Monoclinic Sc2Y3B3N8 from first principles

This crystal was modelled from Ga2Al3B3N8 (Pm; itself made from AlN by substitution) by replacing Ga by In, then replacing In by Sc, then replacing Al by Y.

PBEsol: plane-wave DFT (VASP), gave the structure
HSE06: hybrid DFT (VASP), at the PBEsol geometry
r2SCAN: meta-GGA DFT (VASP), at the PBEsol geometry

Computing times, on virtual CPUs of a shared Intel Xeon server
Method | k-points | One run
PBEsol (VASP) | 5×8×3 | 6.3 min on 2 CPUs
r2SCAN (VASP) | 5×8×3 | 8.6 min on 2 CPUs
HSE06 (VASP) | 3×5×2 | 12 min on 16 CPUs
One run is the wall time to compute the 16-atom cell from scratch, at fixed geometry with those k-points, plus any analysis of its bands, orbitals and charges, which differs between methods.

The cell's proportions changed by 23% as it relaxed. A machine-learned potential finds that this structure, once disturbed, distorts and gains at least 358 meV per atom.

The crystal is monoclinic (Pm). Its primitive cell in POSCAR format:
Sc2Y3B3N8
1.0
6.0224 0 -0.0538
0 3.727 0
-0.0819 0 9.4263
B N Y Sc
3 8 3 2
Direct
0.8901 0 0.4624
0.035 0 0.7063
0.1481 0 0.2479
0.7034 0.5 0.5206
0.8732 0 0.8025
0.6719 0.5 0.0719
0.9105 0 0.3115
0.0785 0 0.5626
0.3704 0.5 0.7696
0.1813 0 0.0998
0.3205 0.5 0.2967
0.8342 0 0.0384
0.2974 0.5 0.5327
0.3239 0.5 0.0141
0.6945 0.5 0.7434
0.6673 0.5 0.2995

Method | Band gap (eV) | Formation energy (eV/atom) | Volume per atom (Å³) | Harmonic-mean electron mass (m_e)
PBEsol | 0.76 | −1.050 | 13.22 | 0.438
HSE06 | 1.56 | n/a | n/a | n/a
r2SCAN | 1.00 | n/a | n/a | 0.424

In PBEsol the gap is indirect; the valence edge is mainly N p. The machine-learned potential MACE-MPA-0 has no result, as it relaxes the crystal to another structure.